Monoclinic PbBi2TeSe3 from first principles

This crystal was modelled from PbBi2Te4 (R-3m) by replacing 75% of the Te by Se in an ordered pattern.

The geometry is from r2SCAN+rVV10 (VASP, 450 eV cutoff) under symmetry constraints. Single-point runs followed with the hybrid HSE06 (PySCF).

Computing times, on virtual CPUs of a shared Intel Xeon server
Method | k-points | One run
r2SCAN+rVV10 (VASP) | 6×3×2 | not given
mBEEF (VASP) | 6×3×2 | not given
Hartree-Fock (VASP) | 3×2×1 | not given
HSE06 (PySCF) | 3×2×1 | 38 min on 1 CPU
One run is the wall time to compute the 14-atom cell from scratch, at fixed geometry with those k-points, plus any analysis of its bands, orbitals and charges, which differs between methods.

The HSE06 k-mesh misses a band edge, which was reached by a step of 0.38 eV along the r2SCAN+rVV10 bands. Spin-orbit coupling is left out of the properties listed below, though the crystal holds Bi, Pb and Te.

The crystal is monoclinic (P2/m). Its primitive cell in POSCAR format:
PbBi2TeSe3
1.0
-2.1293 -3.688 0
-6.3754 3.6808 0.0574
2.214 -1.2783 -13.7004
Te Se Pb Bi
2 6 2 4
Direct
0 0.8537 0.5992
0 0.1463 0.4008
0.5 0.3649 0.6193
0.5 0.6351 0.3807
0 0.7148 0.1318
0.5 0.2139 0.1339
0 0.2852 0.8682
0.5 0.7861 0.8661
0 0 0
0.5 0.5 0
0.5 0.0727 0.7271
0 0.5655 0.7306
0.5 0.9273 0.2729
0 0.4345 0.2694

Its r2SCAN+rVV10 energy of mixing from PbBi2Te4 and PbBi2Se4 in the R-3m structure is −9 meV/atom.

Band gap (eV): r2SCAN+rVV10 gives 0.56, HSE06 gives 0.85
Formation energy (eV/atom): r2SCAN+rVV10 gives −0.468
Volume per atom (Å³): r2SCAN+rVV10 gives 30.63
Harmonic-mean electron mass (m_e): r2SCAN+rVV10 gives 0.151

In r2SCAN+rVV10 the gap is direct in this ordered cell; the valence edge is mainly Se p and Te p; the conduction edge is mainly Bi p and Se s. Hartree-Fock typically makes a semiconductor's gap 5.9 eV too wide. Hartree-Fock in the program VASP disagrees on the band gap, giving 5.33 eV. The tight-binding model GFN1-xTB disagrees on the volume per atom, giving 26.88 Å³.